Relaxed structures: W3VS4Se4

One point defect at a time was put into W3VS4Se4: S-on-Se antisite (site 4 of 4); W vacancy (site 1 of 3). The perfect cell has 24 atoms. Its lattice was held, and the atoms relaxed.

W3VS4Se4 (Cm), relaxed in r2SCAN+D3(BJ):
{"group": "Cm", "cell": {"a": 25.803, "b": 3.235, "c": 5.598, "beta": 100.97}, "sites": [["S", "2a", 0.0677, 0.5, 0.2535], ["S", "2a", 0.1823, 0, 0.8411], ["S", "2a", 0.3156, 0.5, 0.1512], ["S", "2a", 0.4349, 0, 0.7564], ["Se", "2a", 0.0587, 0, 0.7332], ["Se", "2a", 0.1901, 0.5, 0.3593], ["Se", "2a", 0.308, 0, 0.6447], ["Se", "2a", 0.4429, 0.5, 0.262], ["V", "2a", 0.1247, 0, 0.4583], ["W", "2a", 0.1243, 0.5, 0.9663], ["W", "2a", 0.3753, 0.5, 0.5365], ["W", "2a", 0.3754, 0, 0.0374]]}

W3VS4Se4 (Cm), relaxed in rVV10:
{"group": "Cm", "cell": {"a": 26.012, "b": 3.286, "c": 5.684, "beta": 100.65}, "sites": [["S", "2a", 0.0649, 0.5, 0.2457], ["S", "2a", 0.1847, 0, 0.8476], ["S", "2a", 0.3174, 0.5, 0.16], ["S", "2a", 0.4323, 0, 0.7443], ["Se", "2a", 0.0562, 0, 0.74], ["Se", "2a", 0.1928, 0.5, 0.3541], ["Se", "2a", 0.3092, 0, 0.6421], ["Se", "2a", 0.4422, 0.5, 0.2648], ["V", "2a", 0.3753, 0.5, 0.5401], ["W", "2a", 0.1246, 0.5, 0.9629], ["W", "2a", 0.1247, 0, 0.464], ["W", "2a", 0.3757, 0, 0.0343]]}

A neutral S-on-Se antisite (site 4 of 4) in W3VS4Se4 (Cm), 24-atom cell, relaxed in r2SCAN+D3(BJ):
24
Lattice="-1.2364 -3.2351 5.4599 1.2364 -3.2351 -5.4599 11.8107 1.6175 5.1924" pbc="T T T"
Se 2.304 -3.234 -3.401
V 3.524 -3.235 -1.214
S 1.924 -4.853 -0.687
S 1.925 -1.617 -0.687
S 8.201 -3.235 -0.28
Se 4.949 -1.621 0.005
W 9.504 -1.632 0.963
W 2.909 -4.854 1.468
W 2.909 -1.615 1.468
Se 1.07 -3.235 2.061
S 7.613 -4.853 2.455
S 7.613 -1.618 2.455
S 4.121 -3.235 2.754
S 4.124 0 2.755
Se 10.756 -1.615 3.17
W 8.887 -3.235 3.697
W 8.883 0 3.714
V 2.291 -3.235 4.249
Se 6.81 -3.235 5.142
Se 3.713 -1.613 5.465
S 9.941 -3.235 5.851
S 9.973 0 5.855
W 8.268 -1.604 6.423
Se 9.519 -1.62 8.63

A neutral S-on-Se antisite (site 4 of 4) in W3VS4Se4 (Cm), 24-atom cell, relaxed in rVV10:
24
Lattice="-1.2748 -3.2859 5.5389 1.2748 -3.2859 -5.5389 11.9175 1.6429 5.2085" pbc="T T T"
Se 2.324 -3.285 -3.48
V 3.57 -3.285 -1.259
S 1.951 -4.929 -0.719
S 1.951 -1.642 -0.719
S 8.285 -3.287 -0.331
Se 5.017 -1.647 -0.004
W 9.603 -1.659 0.937
W 2.933 -4.93 1.478
W 2.932 -1.64 1.478
Se 1.052 -3.286 2.061
S 7.68 -4.93 2.445
S 7.68 -1.643 2.445
S 4.16 -3.285 2.78
S 4.164 0.001 2.782
Se 10.877 -1.641 3.184
W 8.968 -3.287 3.71
W 8.963 -0.001 3.728
V 2.298 -3.285 4.284
Se 6.844 -3.287 5.167
Se 3.742 -1.638 5.534
S 10.026 -3.286 5.9
S 10.06 -0.001 5.905
W 8.328 -1.629 6.476
Se 9.602 -1.646 8.723

A neutral W vacancy (site 1 of 3) in W3VS4Se4 (Cm), 24-atom cell, relaxed in r2SCAN+D3(BJ):
23
Lattice="-1.2364 -3.2351 5.4599 1.2364 -3.2351 -5.4599 11.8107 1.6175 5.1924" pbc="T T T"
Se 2.297 -3.232 -3.411
V 3.513 -3.245 -1.223
S 1.913 -4.853 -0.69
S 1.943 -1.616 -0.67
Se 8.075 -3.236 -0.241
Se 4.93 -1.625 0.008
W 9.524 -1.519 0.98
W 2.901 -4.851 1.468
W 2.908 -1.617 1.492
Se 1.062 -3.237 2.055
S 7.751 -4.77 2.616
S 7.751 -1.701 2.617
S 4.121 -3.241 2.761
S 4.12 0.007 2.76
Se 10.932 -1.336 3.049
W 8.841 0 3.649
V 2.288 -3.224 4.242
Se 6.586 -3.236 5.396
S 9.782 -3.236 5.496
Se 3.7 -1.609 5.467
S 9.892 -0.001 5.845
W 8.288 -1.718 6.44
Se 9.696 -1.9 8.509

A neutral W vacancy (site 1 of 3) in W3VS4Se4 (Cm), 24-atom cell, relaxed in rVV10:
23
Lattice="-1.2748 -3.2859 5.5389 1.2748 -3.2859 -5.5389 11.9175 1.6429 5.2085" pbc="T T T"
Se 2.314 -3.285 -3.483
V 3.554 -3.29 -1.258
S 1.939 -4.93 -0.715
S 1.963 -1.641 -0.695
Se 8.159 -3.287 -0.304
Se 4.999 -1.652 0.007
W 9.635 -1.546 0.952
W 2.921 -4.927 1.485
W 2.929 -1.643 1.503
Se 1.041 -3.286 2.063
S 7.818 -4.852 2.592
S 7.818 -1.721 2.592
S 4.157 -3.291 2.795
S 4.155 0.006 2.794
Se 11.043 -1.409 3.064
W 8.931 -0.001 3.648
V 2.292 -3.281 4.287
Se 6.626 -3.286 5.415
S 9.878 -3.286 5.543
Se 3.724 -1.633 5.543
S 9.988 0 5.878
W 8.361 -1.741 6.491
Se 9.768 -1.878 8.603
